Relaxed structures: SrAg2Si2

In SrAg2Si2, one Si atom in 10 was replaced by Ge, As or Sn. All runs used one cell of 25 atoms, in which the atoms and the lattice relaxed.

Ge substituting for Si in SrAg2Si2 (I4/mmm), 1 in 10, relaxed in PBE (VASP):
{"group": "I4", "cell": {"a": 9.885, "c": 10.57}, "sites": [["Ag", "4b", 0, 0.5, 0.0502], ["Ag", "8c", 0.1004, 0.2009, 0.5513], ["Ag", "8c", 0.1026, 0.205, 0.0466], ["Ge", "2a", 0, 0, 0.1891], ["Si", "2a", 0, 0, 0.4172], ["Si", "8c", 0.0992, 0.7001, 0.6893], ["Si", "8c", 0.0999, 0.6999, 0.9112], ["Sr", "2a", 0, 0, 0.8007], ["Sr", "8c", 0.0996, 0.7003, 0.2997]]}

As substituting for Si in SrAg2Si2 (I4/mmm), 1 in 10, relaxed in PBE (VASP):
{"group": "I4", "cell": {"a": 9.878, "c": 10.618}, "sites": [["Ag", "4b", 0, 0.5, 0.0502], ["Ag", "8c", 0.1013, 0.2024, 0.5521], ["Ag", "8c", 0.1041, 0.2081, 0.0435], ["As", "2a", 0, 0, 0.1962], ["Si", "2a", 0, 0, 0.4239], ["Si", "8c", 0.098, 0.7005, 0.6898], ["Si", "8c", 0.1, 0.6994, 0.9105], ["Sr", "2a", 0, 0, 0.7998], ["Sr", "8c", 0.0986, 0.7021, 0.2989]]}

Sn substituting for Si in SrAg2Si2 (I4/mmm), 1 in 10, relaxed in PBE (VASP):
{"group": "I4", "cell": {"a": 9.956, "c": 10.628}, "sites": [["Ag", "4b", 0, 0.5, 0.0508], ["Ag", "8c", 0.1006, 0.2013, 0.5532], ["Ag", "8c", 0.1075, 0.2155, 0.0419], ["Si", "2a", 0, 0, 0.426], ["Si", "8c", 0.0977, 0.7007, 0.6906], ["Si", "8c", 0.1004, 0.6995, 0.9116], ["Sn", "2a", 0, 0, 0.1811], ["Sr", "2a", 0, 0, 0.8036], ["Sr", "8c", 0.0994, 0.6983, 0.2997]]}
